Relaxed structures: Pt

In pure Pt, a fraction x of the Pt atoms was replaced by Rh. Every composition used one cell of 4 atoms, and the atoms and the lattice relaxed.

RhPt3 (Pm-3m), relaxed in PBEsol (VASP):
{"group": "Pm-3m", "cell": {"a": 3.883}, "sites": [["Pt", "3c", 0, 0.5, 0.5], ["Rh", "1a", 0, 0, 0]]}

RhPt (P4/mmm), relaxed in PBEsol (VASP):
{"group": "P4/mmm", "cell": {"a": 2.725, "c": 3.837}, "sites": [["Pt", "1d", 0.5, 0.5, 0.5], ["Rh", "1a", 0, 0, 0]]}

Rh3Pt (Pm-3m), relaxed in PBEsol (VASP):
{"group": "Pm-3m", "cell": {"a": 3.813}, "sites": [["Pt", "1b", 0.5, 0.5, 0.5], ["Rh", "3d", 0, 0, 0.5]]}
